Relaxed structures: Ti2Sn2SSe7

One point defect at a time was put into Ti2Sn2SSe7: Se vacancy (site 2 of 5); Se vacancy (site 4 of 5); Sn vacancy (next to 6 Se). The perfect cell has 36 atoms. Its lattice was held, and the atoms relaxed.

Ti2Sn2SSe7 (P1), relaxed in rVV10:
36
Lattice="-5.8946 -3.7232 6.6822 5.9674 -3.7232 6.7476 0.0364 7.4465 6.7149" pbc="T T T"
Se 1.417 -1.827 4.69
Se 1.418 1.826 4.69
S -1.551 0 5.686
Ti 3.095 -1.93 6.709
Ti -2.836 -1.789 6.677
Ti -2.836 1.793 6.676
Se -4.398 -3.724 7.688
Se 1.478 -3.724 7.73
Se -4.453 -0.001 7.698
Se 1.533 -0.001 7.721
Se 1.478 3.722 7.73
Se 4.592 -1.897 8.846
Se -1.338 -1.826 8.813
Se -1.339 1.827 8.813
Se -1.338 5.62 8.813
Sn -2.936 -3.724 10.002
Sn 2.995 0 10.035
Sn -2.936 3.723 10.002
Sn 2.929 -3.723 10.086
Sn -3.002 0 10.053
Sn 2.929 3.723 10.086
Se 1.455 -5.621 11.405
Se 1.454 -1.827 11.405
Se 1.455 1.826 11.405
Se -4.477 1.896 11.372
Se -1.362 -3.724 12.391
S -1.514 0 12.4
Se 4.569 0 12.424
Se -1.362 3.723 12.391
S 4.417 3.723 12.433
Ti -2.799 -1.789 13.392
Ti -2.8 1.793 13.391
Ti 3.132 1.935 13.425
Se 1.57 -0.001 14.436
Se -1.302 -1.826 15.528
Se -1.302 1.827 15.528

A neutral Se vacancy (site 2 of 5) in Ti2Sn2SSe7 (P1), 36-atom cell, relaxed in rVV10:
35
Lattice="-5.8946 -3.7232 6.6822 5.9674 -3.7232 6.7476 0.0364 7.4465 6.7149" pbc="T T T"
Se 1.562 -1.807 4.719
Se 1.55 1.813 4.722
S -1.487 0.007 5.683
Ti -2.76 -1.762 6.674
Ti -2.787 1.779 6.702
Ti 2.891 -2.276 6.898
Se 1.711 -0.001 7.521
Se -4.458 -3.69 7.618
Se -4.448 0.007 7.658
Se 1.387 -3.884 7.796
Se 1.412 3.879 7.83
Se 4.6 -1.903 8.779
Se -1.334 -1.812 8.844
Se -1.351 1.863 8.822
Se -1.375 5.577 8.829
Sn -3.043 -3.707 9.822
Sn -3.026 0.046 10.02
Sn 2.95 -0.016 9.962
Sn -3.05 3.739 9.991
Sn 3.003 -3.729 10.134
Sn 3.06 3.693 10.18
Se 1.484 -1.865 11.381
Se 1.473 1.816 11.358
Se -4.505 1.905 11.394
Se 1.451 -5.562 11.452
Se 4.606 -0.035 12.352
Se -1.32 3.749 12.356
S -1.555 0.033 12.451
S 4.4 3.683 12.496
Ti -2.734 1.954 13.34
Ti 3.162 1.7 13.4
Ti -2.998 -1.445 13.585
Se 1.525 -0.038 14.373
Se -1.287 -1.849 15.467
Se -1.31 1.863 15.575

A neutral Se vacancy (site 4 of 5) in Ti2Sn2SSe7 (P1), 36-atom cell, relaxed in rVV10:
35
Lattice="-5.8946 -3.7232 6.6822 5.9674 -3.7232 6.7476 0.0364 7.4465 6.7149" pbc="T T T"
Se 1.478 -1.822 4.704
Se 1.397 1.899 4.697
S -1.511 0.012 5.72
Ti -2.817 -1.731 6.636
Ti 3.022 -1.968 6.89
Se -4.446 -0.027 7.679
Se 1.527 -0.004 7.686
Se -4.274 -3.809 7.769
Se 1.48 -3.769 7.775
Se 1.55 3.778 7.763
Se -1.291 -1.904 8.774
Se 4.679 -1.881 8.829
Se -1.316 1.833 8.794
Se -1.29 5.619 8.794
Sn -2.919 -0.023 9.981
Sn 3.014 -0.018 10.015
Sn -2.854 3.735 10.011
Sn 3.046 -3.737 10.142
Sn -2.956 -3.605 10.17
Sn 2.774 3.59 10.2
Se -4.627 1.89 11.224
Se 1.478 -5.642 11.39
Se 1.477 -1.859 11.376
Se 1.378 1.743 11.435
Se -1.333 -3.731 12.428
Se 4.566 -0.001 12.429
S -1.548 0.072 12.396
Se -1.376 3.654 12.434
S 4.369 3.727 12.412
Ti -3.092 1.843 13.069
Ti -2.73 -1.779 13.342
Ti 3.055 -1.835 13.43
Ti 3.163 1.929 13.412
Se 1.553 -0.005 14.462
Se -1.324 -1.724 15.526

A neutral Sn vacancy (next to 6 Se) in Ti2Sn2SSe7 (P1), 36-atom cell, relaxed in rVV10:
35
Lattice="-5.8946 -3.7232 6.6822 5.9674 -3.7232 6.7476 0.0364 7.4465 6.7149" pbc="T T T"
Se 2.543 -0.506 4.504
Se 1.26 1.567 4.971
S -1.539 -0.082 5.716
Ti -2.838 -1.879 6.7
Ti -2.828 1.715 6.669
Ti 3.043 -1.875 6.974
Se 1.429 -3.7 7.764
Se 1.514 3.731 7.832
Se 1.495 -0.054 7.878
Se -1.67 -2.102 8.812
Se -1.487 1.768 8.813
Se -1.322 5.557 8.784
Se 4.691 -1.916 8.876
Sn -3.05 3.676 9.929
Sn -3.207 -0.24 9.975
Sn 3.191 3.607 10.018
Sn 3.064 -3.718 10.123
Sn 2.986 -0.005 10.154
Se 1.489 -5.565 11.248
Se 1.451 -1.864 11.355
Se 1.49 1.954 11.352
Se -4.589 2.012 11.669
S -1.596 -0.106 12.328
Se -1.27 3.703 12.326
Se 4.555 -0.074 12.405
S 4.215 3.818 12.443
Se -1.339 -3.777 12.461
Ti -2.557 1.833 13.385
Ti -2.885 -1.659 13.534
Ti 3.027 1.969 13.546
Se -4.502 3.486 13.75
Se 1.385 -3.829 14.227
Se 1.492 -0.023 14.34
Se -1.204 -1.948 15.551
Se -1.465 1.972 15.619
